CsMnFeF6 (Imma)

The starting structure is Materials Project mp-1228982.

VASP relaxed the atoms and the lattice in PBE+U, with PBE PAW potentials (F, Mn_pv, Fe_pv, Cs_sv), a 520 eV cutoff, Gaussian smearing of 0.05 eV, U = 3.9 eV on Mn d, U = 5.3 eV on Fe d and 4×4×4 k-points along the computed cell's own vectors. r2SCAN was run once at that geometry, with no U, from the same starting spins. The spins are collinear and spin–orbit coupling is left out, so no moment has an orbital part. An atom's moment is the part within a sphere round it, so the atoms' moments needn't add up to the cell's. In a test, such moments on V to Ni lay typically 0.2 to 0.4 μB from measured ordered moments. In a test, a search of spin orders like the one below ended with antiparallel spins for three in four known antiferromagnets, and with parallel ones for seven in eight ferromagnets.

Computing times, on virtual CPUs of a shared Intel Xeon server
Method | k-points | Work | Runs | Total CPU time
PBE+U (VASP) | 4×4×4 | 1 cell of 18 atoms, relaxed | 6 | 3.1 h
r2SCAN (VASP) | 4×4×4 | 1 cell of 18 atoms, fixed geometry | 1 | 4.8 h
A total includes any relaxation, mostly from another method's geometry, and further runs for band edges, spin states, other properties or references, whose cells and meshes can differ.

The PBE+U formation energy is against the pure elements, each relaxed by the same method but with no U on Mn or Fe. It includes the fitted corrections of Wang et al. (2021) that the Materials Project uses: −0.462 eV for each F, −1.668 eV for each Mn and −2.256 eV for each Fe. In a test on known compounds, such values lay typically 0.05 eV per atom from measured enthalpies, and over 0.18 in one case of ten. It doesn't show whether the crystal is stable against other compounds.

Net spin moment of the 18-atom cell: PBE+U gives 0.00 μB, r2SCAN gives 0.00 μB
Formation energy: PBE+U gives −2.923 eV/atom
Volume: PBE+U gives 17.36 Å³ per atom

In PBE+U the state given has antiparallel spins that cancel, and a gap at the computed k-points. Its spins started with sizes of 5 μB on Mn and 5 μB on Fe. The crystal was first relaxed from a start with parallel spins, and two other patterns of signs were then tried at that geometry. The lower lay 53 meV per atom of Fe or Mn below the first state, so it was relaxed in its turn and is the one given. The first had parallel spins, with a net moment of 20.00 μB for this cell. An order that wasn't tried may lie lower. The relaxation kept the symmetry of the atoms and their starting spins. Any distortions of under 0.02 Å were then averaged out.

The crystal is orthorhombic (Imma). Its 18-atom cell in fractional coordinates:
a, b, c = 7.615, 7.615, 7.615 Å; α, β, γ = 119.91°, 120.03°, 90.06°
F 0.305 0.055 0.25
F 0.9189 0.6689 0.25
F 0.3332 0.6957 0.2738
F 0.9218 0.0594 0.2262
F 0.3332 0.0594 0.6376
F 0.9218 0.6957 0.8624
F 0.695 0.945 0.75
F 0.0811 0.3311 0.75
F 0.6668 0.3043 0.7262
F 0.0782 0.9406 0.7738
F 0.6668 0.9406 0.3624
F 0.0782 0.3043 0.1376
Mn 0 0 0.5
Mn 0 0.5 0
Fe 0 0 0
Fe 0.5 0 0.5
Cs 0.3712 0.6212 0.75
Cs 0.6288 0.3788 0.25

Spin moments in μB, in the same order of atoms:
PBE+U: −0.11 0.04 −0.07 −0.07 −0.07 −0.07 −0.11 0.04 −0.07 −0.07 −0.07 −0.07 4.65 4.65 −4.41 −4.41 0.00 0.00
r2SCAN: −0.14 0.05 −0.08 −0.08 −0.08 −0.08 −0.14 0.05 −0.08 −0.08 −0.08 −0.08 4.54 4.54 −4.24 −4.24 0.00 0.00